Orthorhombic Na2SiAsP from first principles

Na2SiAsP was built from K2SiP2 (Ibam) by replacing 50% of the P by As in an ordered pattern, then replacing K by Na.

VASP relaxed the cell in HSE06, with PBE PAW potentials (Na_pv, Si, P, As), a 450 eV cutoff, Gaussian smearing of 0.02 eV, 25% exact exchange screened at 0.2 1/Å, and energies, forces and stresses corrected to twice the k-points along each axis by r2SCAN's change. A copy was also relaxed with r2SCAN (VASP).

Computing times, on virtual CPUs of a shared Intel Xeon server
Method | k-points | One run
HSE06 (VASP) | 3×3×3 | 5.4 min on 8 CPUs
r2SCAN (VASP) | 5×5×5 | 3.1 min on 2 CPUs
LAK (VASP) | 5×5×5 | 8.7 min on 1 CPU
mTASK (VASP) | 5×5×5 | 22 min on 1 CPU
HSE12s (VASP) | 3×3×3 | 2.1 min on 8 CPUs
One run is the wall time to compute the 10-atom cell from scratch, at fixed geometry with those k-points, plus any analysis of its bands, orbitals and charges, which differs between methods. Semilocal runs correct the energies, forces and stresses of HSE06 (VASP) for a coarse k-mesh, and a single run's time leaves them out.

The formation energy's elemental references include orthorhombic P. The HSE06 k-mesh is coarse, which can put its gap about 0.05 eV off.

Method | Band gap (eV) | Formation energy (eV/atom) | Volume per atom (Å³)
HSE06 | 1.45 | −0.448 | 22.99
r2SCAN | 1.05 | −0.501 | 22.68

In HSE06 the gap is indirect. mTASK in the program VASP disagrees on the band gap, giving 2.32 eV. PBEsol in the program GPAW disagrees on the band gap, giving 0.67 eV.

At 0 K, the machine-learned potential PET-OMAD-S finds no imaginary vibration in a supercell of 80 atoms.

The crystal is orthorhombic (Ima2). Its primitive cell in JSON:
{"lattice_angstrom": [[3.2704, 5.7316, -3.0662], [-3.2704, -5.7316, -3.0662], [-3.2704, 5.7316, 3.0662]], "species": ["Si", "Si", "P", "P", "As", "As", "Na", "Na", "Na", "Na"], "fractional": [[0.75, 0.755, 0.005], [0.25, 0.255, 0.005], [0.601, 0.6869, 0.2878], [0.899, 0.1869, 0.0859], [0.3901, 0.3102, 0.7003], [0.1099, 0.8102, 0.9201], [0.8547, 0.6433, 0.498], [0.1377, 0.3546, 0.4924], [0.6453, 0.1433, 0.7886], [0.3623, 0.8546, 0.2169]]}